Relaxed structures: CuSbF4

Hydrostatic pressure was applied to CuSbF4. The atoms and the lattice relaxed at each pressure.

CuSbF4 (Cmmm), at 2 GPa, relaxed in PBEsol (GPAW) (doubtful):
{"group": "Cmmm", "cell": {"a": 6.881, "b": 6.943, "c": 3.597}, "sites": [["Cu", "2a", 0, 0, 0], ["F", "4h", 0.1896, 0, 0.5], ["F", "4i", 0, 0.2986, 0], ["Sb", "2c", 0, 0.5, 0.5]]}

CuSbF4 (Cmmm), at 4 GPa, relaxed in PBEsol (GPAW) (doubtful):
{"group": "Cmmm", "cell": {"a": 6.733, "b": 6.813, "c": 3.65}, "sites": [["Cu", "2a", 0, 0, 0], ["F", "4g", 0.2005, 0.5, 0], ["F", "4j", 0, 0.1884, 0.5], ["Sb", "2c", 0, 0.5, 0.5]]}

CuSbF4 (Cmmm), at 8 GPa, relaxed in PBEsol (GPAW) (doubtful):
{"group": "Cmmm", "cell": {"a": 6.471, "b": 6.687, "c": 3.706}, "sites": [["Cu", "2a", 0, 0, 0], ["F", "4g", 0.1978, 0.5, 0], ["F", "4j", 0, 0.1854, 0.5], ["Sb", "2c", 0, 0.5, 0.5]]}
